Relaxed structures: MgCd3Sn2O6

In MgCd3Sn2O6, one Sn atom in 8 (site 2 of 2) was replaced by Ge or Sb. All runs used one cell of 48 atoms, in which the atoms and the lattice relaxed.

MgCd3Sn2O6 (Pm), relaxed in rVV10 (our DFT code) (doubtful: it relaxed to a cell whose proportions differ from the given one's by over 8%):
{"group": "Pm", "cell": {"a": 6.5, "b": 3.362, "c": 9.211, "beta": 109.65}, "sites": [["Cd", "1a", 0.8447, 0, 0.7274], ["Cd", "1a", 0.9859, 0, 0.4274], ["Cd", "1b", 0.3479, 0.5, 0.7203], ["Mg", "1b", 0.4789, 0.5, 0.422], ["O", "1a", 0.0439, 0, 0.9848], ["O", "1a", 0.3454, 0, 0.5187], ["O", "1a", 0.6381, 0, 0.3661], ["O", "1b", 0.2922, 0.5, 0.2013], ["O", "1b", 0.6886, 0.5, 0.8235], ["O", "1b", 0.9998, 0.5, 0.6263], ["Sn", "1a", 0.4221, 0, 0.112], ["Sn", "1b", 0.9125, 0.5, 0.0704]]}

MgCd3Sn2O6 (Pm), relaxed in r2SCAN+rVV10 (our DFT code):
{"group": "Pm", "cell": {"a": 6.575, "b": 3.321, "c": 8.594, "beta": 111.49}, "sites": [["Cd", "1a", 0.8328, 0, 0.7089], ["Cd", "1a", 0.9837, 0, 0.4172], ["Cd", "1b", 0.3502, 0.5, 0.7368], ["Mg", "1b", 0.4755, 0.5, 0.4342], ["O", "1a", 0.0438, 0, 0.9837], ["O", "1a", 0.3455, 0, 0.5276], ["O", "1a", 0.6347, 0, 0.372], ["O", "1b", 0.0048, 0.5, 0.6229], ["O", "1b", 0.2948, 0.5, 0.1967], ["O", "1b", 0.694, 0.5, 0.8202], ["Sn", "1a", 0.4166, 0, 0.1093], ["Sn", "1b", 0.9237, 0.5, 0.0706]]}

MgCd3Sn2O6 (Pm), relaxed in HSE06+D3(BJ) (our DFT code):
{"group": "Pm", "cell": {"a": 6.523, "b": 3.302, "c": 8.488, "beta": 111.31}, "sites": [["Cd", "1a", 0.831, 0, 0.708], ["Cd", "1a", 0.9847, 0, 0.4144], ["Cd", "1b", 0.349, 0.5, 0.7393], ["Mg", "1b", 0.4759, 0.5, 0.4349], ["O", "1a", 0.0432, 0, 0.9845], ["O", "1a", 0.3471, 0, 0.5293], ["O", "1a", 0.6347, 0, 0.3701], ["O", "1b", 0.0034, 0.5, 0.6215], ["O", "1b", 0.2957, 0.5, 0.1957], ["O", "1b", 0.6935, 0.5, 0.822], ["Sn", "1a", 0.4189, 0, 0.1094], ["Sn", "1b", 0.9228, 0.5, 0.0709]]}

MgCd3Sn2O6 (Pm), relaxed in LDA (CP2K):
{"group": "Pm", "cell": {"a": 6.412, "b": 3.31, "c": 8.687, "beta": 110.44}, "sites": [["Cd", "1a", 0.8349, 0, 0.717], ["Cd", "1a", 0.9861, 0, 0.418], ["Cd", "1b", 0.3463, 0.5, 0.734], ["Mg", "1b", 0.4818, 0.5, 0.4305], ["O", "1a", 0.0425, 0, 0.9856], ["O", "1a", 0.3476, 0, 0.5272], ["O", "1a", 0.6359, 0, 0.3643], ["O", "1b", 0.295, 0.5, 0.196], ["O", "1b", 0.6923, 0.5, 0.8244], ["O", "1b", 0.9974, 0.5, 0.622], ["Sn", "1a", 0.4193, 0, 0.1071], ["Sn", "1b", 0.9208, 0.5, 0.0739]]}

Ge substituting for Sn (site 2 of 2) in MgCd3Sn2O6 (Pm), 1 in 8, relaxed in r2SCAN+D3(BJ) (our DFT code):
48
Lattice="-2.3219 0 8.3531 6.5208 6.6067 -0.909 -6.5208 6.6067 0.909" pbc="T T T"
O 0.298 3.337 0.046
O 0.317 6.74 0.088
O 0.317 9.777 0.088
O -6.223 6.573 0.955
O -1.24 1.652 1.581
Cd 3.393 4.924 1.617
O -1.23 4.987 1.602
O -1.249 8.258 1.592
Cd 3.408 8.258 1.627
O -1.23 11.53 1.602
Cd 0.128 3.31 2.297
Cd 0.15 6.61 2.349
Cd 0.15 9.907 2.349
Cd -3.128 4.986 2.526
Cd -3.161 8.258 2.53
O 1.628 4.942 2.792
O 1.651 8.258 2.8
Cd -6.393 6.6 3.206
O 4.271 6.601 3.191
O -4.893 4.968 3.701
O -4.927 8.258 3.74
O -2.25 3.309 4.1
O -2.301 6.616 4.1
O -2.301 9.901 4.1
Cd 2.37 6.601 4.346
Mg -1.01 1.652 4.71
Mg -1.044 4.953 4.694
Mg -1.068 8.258 4.652
Mg -1.044 11.563 4.694
O 0.264 6.589 4.955
O 0.264 9.927 4.955
O 0.269 3.308 5.074
Cd -4.151 3.309 5.255
Cd -4.174 6.606 5.298
Cd -4.174 9.91 5.298
O -6.251 6.602 5.983
O -1.225 1.652 6.65
O -1.24 5.002 6.64
O -1.202 8.258 6.564
O -1.24 11.515 6.64
Sn -0.06 6.646 7.131
Sn -0.06 9.87 7.131
Sn -0.09 3.324 7.209
Sn -3.136 1.652 7.861
Sn -3.129 5.041 7.881
Sn -3.129 11.476 7.881
Sn -6.611 6.586 8.118
Ge -3.082 8.258 8.093

Ge substituting for Sn (site 2 of 2) in MgCd3Sn2O6 (Pm), 1 in 8, relaxed in rVV10 (our DFT code) (doubtful: it relaxed to a cell whose proportions differ from the given one's by over 8%):
48
Lattice="-2.177 0 9.0581 6.4258 6.6885 -0.899 -6.4258 6.6885 0.899" pbc="T T T"
O 0.301 3.373 0.053
O 0.302 6.811 0.095
O 0.302 9.91 0.095
O -6.125 6.66 0.952
O -1.264 1.672 1.674
O -1.244 5.04 1.704
O -1.243 8.361 1.73
O -1.244 11.682 1.704
Cd 3.431 5.002 1.955
Cd 3.439 8.361 1.959
Cd 0.153 3.344 2.33
Cd 0.181 6.682 2.394
Cd 0.181 10.039 2.394
Cd -2.995 5.03 2.854
Cd -3.021 8.361 2.862
O 1.597 5.001 3.044
O 1.616 8.361 3.055
Cd -6.273 6.688 3.229
O 4.301 6.685 3.609
O -4.828 5.032 3.943
O -4.863 8.361 3.96
O -2.125 3.348 4.508
O -2.167 6.693 4.494
O -2.167 10.029 4.494
Cd 2.375 6.689 4.688
Mg -0.893 8.361 5.149
Mg -0.855 1.672 5.202
Mg -0.88 5.009 5.189
Mg -0.88 11.712 5.189
O 0.38 6.675 5.458
O 0.38 10.046 5.458
Cd -4.051 3.343 5.587
O 0.397 3.344 5.552
Cd -4.072 6.68 5.594
Cd -4.072 10.041 5.594
O -6.028 6.689 6.451
O -1.171 8.361 7.089
O -1.146 1.672 7.171
O -1.176 5.049 7.16
O -1.176 11.672 7.16
Sn 0.03 6.73 7.742
Sn 0.03 9.991 7.742
Sn 0.05 3.362 7.803
Sn -3.057 1.672 8.522
Sn -3.066 5.087 8.548
Sn -3.066 11.634 8.548
Sn -6.375 6.671 8.702
Ge -3.025 8.361 8.804

Ge substituting for Sn (site 2 of 2) in MgCd3Sn2O6 (Pm), 1 in 8, relaxed in r2SCAN+rVV10 (our DFT code):
48
Lattice="-2.318 0 8.3594 6.517 6.6066 -0.9077 -6.517 6.6066 0.9077" pbc="T T T"
O 0.302 3.336 0.05
O 0.322 6.737 0.09
O 0.322 9.779 0.09
O -6.215 6.574 0.957
O -1.238 1.652 1.584
Cd 3.391 4.926 1.62
O -1.228 4.986 1.604
O -1.246 8.258 1.592
Cd 3.405 8.258 1.63
O -1.228 11.531 1.604
Cd 0.129 3.309 2.298
Cd 0.15 6.61 2.35
Cd 0.15 9.906 2.35
Cd -3.126 4.984 2.528
Cd -3.157 8.258 2.53
O 1.627 4.942 2.796
O 1.649 8.258 2.804
Cd -6.388 6.601 3.206
O 4.268 6.601 3.194
O -4.89 4.968 3.704
O -4.923 8.258 3.74
O -2.249 3.309 4.102
O -2.298 6.615 4.1
O -2.298 9.901 4.1
Cd 2.369 6.601 4.35
Mg -1.009 1.652 4.712
Mg -1.041 4.953 4.697
Mg -1.066 8.258 4.657
Mg -1.041 11.563 4.697
O 0.265 6.591 4.962
O 0.265 9.926 4.962
O 0.272 3.308 5.077
Cd -4.149 3.309 5.257
Cd -4.17 6.606 5.297
Cd -4.17 9.91 5.297
O -6.245 6.602 5.985
O -1.24 5.001 6.644
O -1.206 8.258 6.571
O -1.24 11.516 6.644
O -1.225 1.652 6.653
Sn -0.059 6.646 7.139
Sn -0.059 9.871 7.139
Sn -0.087 3.323 7.214
Sn -3.132 1.652 7.869
Sn -3.126 5.039 7.888
Sn -3.126 11.477 7.888
Sn -6.604 6.586 8.122
Ge -3.074 8.258 8.095

Ge substituting for Sn (site 2 of 2) in MgCd3Sn2O6 (Pm), 1 in 8, relaxed in HSE06+D3(BJ) (our DFT code):
48
Lattice="-2.3359 0 8.2429 6.4875 6.5724 -0.9172 -6.4875 6.5724 0.9172" pbc="T T T"
O 0.299 3.316 0.049
O 0.308 6.697 0.074
O 0.308 9.734 0.074
O -6.189 6.542 0.967
O -1.258 8.215 1.534
O -1.235 1.643 1.577
Cd 3.35 4.902 1.561
O -1.232 4.957 1.584
Cd 3.361 8.215 1.571
O -1.232 11.474 1.584
Cd 0.127 3.293 2.29
Cd 0.132 6.581 2.322
Cd 0.132 9.85 2.322
Cd -3.138 4.957 2.479
Cd -3.159 8.215 2.475
O 1.612 4.921 2.759
O 1.625 8.215 2.763
O 4.224 6.568 3.123
Cd -6.361 6.566 3.207
O -4.876 4.937 3.676
O -4.893 8.215 3.711
O -2.263 3.291 4.04
O -2.297 6.583 4.034
O -2.297 9.848 4.034
Cd 2.351 6.564 4.298
Mg -1.04 1.643 4.63
Mg -1.064 4.93 4.617
Mg -1.085 8.215 4.588
Mg -1.064 11.501 4.617
O 0.249 6.557 4.903
O 0.249 9.874 4.903
O 0.25 3.29 4.995
Cd -4.136 3.294 5.215
Cd -4.146 6.582 5.263
Cd -4.146 9.849 5.263
O -6.237 6.569 5.912
O -1.209 8.215 6.494
O -1.237 1.643 6.563
O -1.246 4.972 6.556
O -1.246 11.459 6.556
Sn -0.069 6.605 7.034
Sn -0.069 9.826 7.034
Sn -0.104 3.303 7.099
Sn -3.145 1.643 7.775
Sn -3.138 5.005 7.785
Sn -3.138 11.426 7.785
Ge -3.075 8.215 7.95
Sn -6.591 6.555 8.016

Ge substituting for Sn (site 2 of 2) in MgCd3Sn2O6 (Pm), 1 in 8, relaxed in LDA (CP2K):
48
Lattice="-2.2268 0 8.4705 6.3568 6.5886 -0.8931 -6.3568 6.5886 0.8931" pbc="T T T"
O 0.277 3.325 0.042
O 0.311 6.705 0.078
O 0.311 9.767 0.078
O -6.08 6.558 0.935
O -1.229 8.236 1.54
O -1.227 1.647 1.582
O -1.222 4.969 1.597
O -1.222 11.503 1.597
Cd 3.296 4.911 1.685
Cd 3.313 8.236 1.693
Cd 0.119 3.299 2.277
Cd 0.122 6.598 2.321
Cd 0.122 9.873 2.321
Cd -3.061 4.972 2.578
Cd -3.067 8.236 2.553
O 1.552 4.934 2.866
O 1.57 8.236 2.865
Cd -6.238 6.584 3.171
O 4.188 6.585 3.263
O -4.805 4.949 3.759
O -4.814 8.236 3.767
O -2.203 6.597 4.148
O -2.203 9.874 4.148
O -2.169 3.298 4.156
Cd 2.336 6.586 4.42
Mg -0.913 1.647 4.791
Mg -0.941 4.938 4.779
Mg -0.961 8.236 4.757
Mg -0.941 11.533 4.779
O 0.314 6.586 5.108
O 0.314 9.885 5.108
O 0.324 3.297 5.194
Cd -4.021 3.297 5.313
Cd -4.031 6.601 5.348
Cd -4.031 9.871 5.348
O -6.033 6.586 6.088
O -1.161 1.647 6.748
O -1.174 4.982 6.74
O -1.178 8.236 6.697
O -1.174 11.489 6.74
Sn -0.029 3.311 7.332
Sn -0.005 6.621 7.268
Sn -0.005 9.85 7.268
Sn -3.056 1.647 7.953
Sn -3.054 5.018 7.97
Sn -3.054 11.454 7.97
Ge -2.94 8.236 8.115
Sn -6.385 6.572 8.225

Sb substituting for Sn (site 2 of 2) in MgCd3Sn2O6 (Pm), 1 in 8, relaxed in r2SCAN+D3(BJ) (our DFT code):
48
Lattice="-2.1561 0 8.7802 6.3523 6.5919 -0.8759 -6.3523 6.5919 0.8759" pbc="T T T"
O 0.322 3.302 0.066
O 0.342 6.652 0.121
O 0.342 9.828 0.121
O -6.03 6.586 0.942
O -1.26 1.648 1.586
O -1.23 4.962 1.611
O -1.227 8.24 1.618
O -1.23 11.518 1.611
Cd 3.354 4.953 1.855
Cd 3.359 8.24 1.872
Cd 0.099 3.291 2.326
Cd 0.105 6.578 2.424
Cd 0.105 9.902 2.424
Cd -2.999 4.934 2.73
Cd -3.037 8.24 2.724
O 1.556 4.945 2.997
O 1.557 8.24 2.999
Cd -6.253 6.596 3.202
O 4.267 6.587 3.418
O -4.796 4.943 3.873
O -4.831 8.24 3.893
O -2.085 3.3 4.294
O -2.115 6.6 4.266
O -2.115 9.88 4.266
Cd 2.361 6.614 4.562
Mg -0.834 1.648 5.002
Mg -0.873 4.928 5.007
Mg -0.922 8.24 4.985
Mg -0.873 11.552 5.007
Cd -3.991 3.274 5.437
O 0.391 3.297 5.418
Cd -4.025 6.552 5.391
O 0.353 6.607 5.351
Cd -4.025 9.927 5.391
O 0.353 9.872 5.351
O -5.962 6.59 6.294
O -1.141 1.648 6.949
O -1.215 8.24 6.943
O -1.13 4.971 6.97
O -1.13 11.508 6.97
Sn 0.091 6.608 7.481
Sn 0.091 9.872 7.481
Sn 0.041 3.295 7.559
Sn -2.996 1.648 8.266
Sn -2.993 4.953 8.295
Sn -2.993 11.526 8.295
Sn -6.311 6.593 8.435
Sb -2.92 8.24 8.401

Sb substituting for Sn (site 2 of 2) in MgCd3Sn2O6 (Pm), 1 in 8, relaxed in rVV10 (our DFT code):
48
Lattice="-2.0959 0 9.2856 6.3897 6.6913 -0.8736 -6.3897 6.6913 0.8736" pbc="T T T"
O 0.358 3.35 0.087
O 0.351 6.755 0.123
O 0.351 9.974 0.123
O -6.032 6.687 0.961
O -1.256 1.673 1.723
O -1.229 5.033 1.729
O -1.234 8.364 1.698
O -1.229 11.695 1.729
Cd 3.455 5.036 2.089
Cd 3.446 8.364 2.103
Cd 0.171 3.34 2.375
Cd 0.168 6.677 2.456
Cd 0.168 10.052 2.456
Cd -2.954 8.364 2.949
Cd -2.935 5.001 2.963
O 1.589 5.016 3.159
Cd -6.219 6.697 3.249
O 1.571 8.364 3.162
O 4.307 6.687 3.746
O -4.801 5.02 4.032
O -4.816 8.364 4.026
O -2.083 3.35 4.62
O -2.084 6.701 4.579
O -2.084 10.028 4.579
Cd 2.365 6.703 4.8
Mg -0.819 1.673 5.341
Mg -0.838 5.006 5.347
Mg -0.875 8.364 5.333
Mg -0.838 11.722 5.347
Cd -4.043 6.673 5.621
Cd -4.043 10.055 5.621
Cd -4.025 3.334 5.674
O 0.436 3.344 5.702
O 0.409 6.706 5.682
O 0.409 10.022 5.682
O -5.953 6.693 6.575
O -1.13 1.673 7.316
O -1.115 5.036 7.337
O -1.201 8.364 7.322
O -1.115 11.692 7.337
Sn 0.151 6.699 7.893
Sn 0.151 10.029 7.893
Sn 0.112 3.34 7.951
Sn -2.97 1.673 8.785
Sn -2.978 5.011 8.802
Sn -6.277 6.697 8.824
Sn -2.978 11.717 8.802
Sb -2.894 8.364 8.898

Sb substituting for Sn (site 2 of 2) in MgCd3Sn2O6 (Pm), 1 in 8, relaxed in r2SCAN+rVV10 (our DFT code):
48
Lattice="-2.1572 0 8.7762 6.3522 6.592 -0.8763 -6.3522 6.592 0.8763" pbc="T T T"
O 0.326 3.302 0.068
O 0.345 6.652 0.122
O 0.345 9.828 0.122
O -6.026 6.586 0.945
O -1.259 1.648 1.586
O -1.229 4.962 1.611
O -1.226 8.24 1.62
O -1.229 11.518 1.611
Cd 3.35 4.954 1.85
Cd 3.355 8.24 1.866
Cd 0.098 3.292 2.328
Cd 0.103 6.578 2.425
Cd 0.103 9.902 2.425
Cd -3.002 4.934 2.726
Cd -3.04 8.24 2.72
O 1.555 4.945 2.997
O 1.556 8.24 2.998
Cd -6.254 6.596 3.204
O 4.267 6.588 3.412
O -4.797 4.943 3.873
O -4.832 8.24 3.893
O -2.086 3.3 4.288
O -2.115 6.599 4.261
O -2.115 9.881 4.261
Cd 2.361 6.614 4.558
Mg -0.836 1.648 4.997
Mg -0.874 4.928 5.003
Mg -0.922 8.24 4.981
Mg -0.874 11.552 5.003
O 0.353 6.608 5.348
O 0.353 9.872 5.348
Cd -3.991 3.274 5.435
O 0.39 3.298 5.415
Cd -4.024 6.552 5.389
Cd -4.024 9.928 5.389
O -5.962 6.59 6.291
O -1.144 1.648 6.946
O -1.218 8.24 6.94
O -1.132 4.971 6.967
O -1.132 11.509 6.967
Sn 0.09 6.608 7.48
Sn 0.09 9.872 7.48
Sn 0.041 3.295 7.557
Sn -2.995 1.648 8.263
Sn -2.992 4.953 8.291
Sn -2.992 11.527 8.291
Sn -6.312 6.593 8.433
Sb -2.921 8.24 8.396
